Relaxed structures: Sc2AlN3

Films of Sc2AlN3 with (10-10) faces were cut to different thicknesses. Each has the bulk's composition, and bare surfaces. Indices refer to the conventional cell of the ordered crystal (P-3m1). On the cubic axes of the simpler crystal in which Al and Sc aren't told apart, (10-10) is of the type {211}. The in-plane lattice was held at the bulk's, and all atoms relaxed.

The (10-10) surface of Sc2AlN3 (P-3m1), 5.4 Å film, relaxed in PBE (VASP):
12
Lattice="3.1053 0 0 0 7.5535 0 0 0 17.4821" pbc="T T F"
N 0 7.433 6.369
Sc 0 5.42 6.852
Al 1.553 0.208 7.261
N 1.553 4.148 7.37
Sc 0 2.64 7.998
N 1.553 1.424 8.613
N 0 6.13 8.869
Sc 1.553 4.914 9.484
N 0 3.405 10.112
Al 0 7.345 10.221
Sc 1.553 2.133 10.63
N 1.553 0.12 11.113

The (10-10) surface of Sc2AlN3 (P-3m1), 8.1 Å film, relaxed in PBE (VASP):
18
Lattice="3.1053 0 0 0 7.5535 0 0 0 20.1713" pbc="T T F"
N 0 0.762 6.695
Sc 0 5.232 6.709
N 1.553 4.003 7.216
Al 1.553 0.119 7.565
Sc 0 2.401 7.934
N 0 6.328 8.413
N 1.553 1.156 9.176
Sc 1.553 5.06 9.339
Al 0 0 10.086
N 0 3.777 10.086
Sc 1.553 2.494 10.832
N 1.553 6.398 10.995
N 0 1.225 11.758
Sc 0 5.153 12.238
Al 1.553 7.434 12.606
N 1.553 3.55 12.956
Sc 0 2.322 13.462
N 0 6.791 13.477

The (10-10) surface of Sc2AlN3 (P-3m1), 10.8 Å film, relaxed in PBE (VASP):
24
Lattice="3.1053 0 0 0 7.5535 0 0 0 22.8606" pbc="T T F"
N 0 0.759 6.711
Sc 0 5.251 6.691
N 1.553 4.031 7.214
Al 1.553 0.129 7.588
Sc 0 2.403 7.968
N 0 6.327 8.421
N 1.553 1.181 9.186
Sc 1.553 5.066 9.29
N 0 3.75 10.07
Al 0 7.549 10.147
Sc 1.553 2.473 10.875
N 1.553 6.438 11.001
N 0 1.115 11.859
Sc 0 5.08 11.985
Al 1.553 0.005 12.713
N 1.553 3.803 12.791
Sc 0 2.487 13.571
N 0 6.373 13.674
N 1.553 1.227 14.44
Sc 1.553 5.151 14.892
Al 0 7.424 15.273
N 0 3.522 15.647
N 1.553 6.795 16.149
Sc 1.553 2.302 16.17
